YScTa2Ga4As4 (C222)

This crystal was derived from ScTaGa2As2 (F222; itself made from TiSi2 by substitution) by replacing 50% of the Sc by Y in an ordered pattern.

How was it computed?
The geometry is from PBEsol (GPAW, 500 eV cutoff) under symmetry constraints. Values from the machine-learned potential PET-MAD-S 1.6 follow a separate relaxation.

Computing times, on virtual CPUs of a shared server
Method | k-points | One run
PBEsol (GPAW) | 7×6×6 | 2.4 min on 4 CPUs
r2SCAN+rVV10 (VASP) | 7×6×6 | not given
PET-MAD-S 1.6 | n/a | under 1 s on 1 CPU
One run is the wall time to compute the 12-atom cell from scratch, at fixed geometry with those k-points, plus any analysis of its bands, orbitals and charges, which differs between methods.

The density of states is a broadened average over interpolated bands, and can be 20% or more from the value at the Fermi level itself.

Where are the atoms?
data_YScTa2Ga4As4
_symmetry_space_group_name_H-M 'C222'
_symmetry_Int_Tables_number 21
_cell_length_a 8.848
_cell_length_b 9.07
_cell_length_c 5.152
_cell_angle_alpha 90
_cell_angle_beta 90
_cell_angle_gamma 90
loop_
_atom_site_label
_atom_site_fract_x
_atom_site_fract_y
_atom_site_fract_z
Y1 0 0.5 0
Sc1 0 0 0.5
Ga1 0.0853 0.2454 0.7439
As1 0.3355 0 0.5
As2 0.1557 0 0
Ta1 0.25 0.25 0.2495

What is known of its stability?
At 0 K, PET-MAD-S 1.6 finds no imaginary vibration in a supercell of 24 atoms.

What does the calculation predict?
Formation energy (eV/atom): PBEsol gives −0.447, PET-MAD-S 1.6 gives −0.433
Volume per atom (Å³): PBEsol gives 17.23, PET-MAD-S 1.6 gives 17.71
Bulk modulus (GPa): PET-MAD-S 1.6 gives 111
Density of states within 0.4 eV of E_F (states/eV per atom): PBEsol gives 0.44

It has no band gap in PBEsol.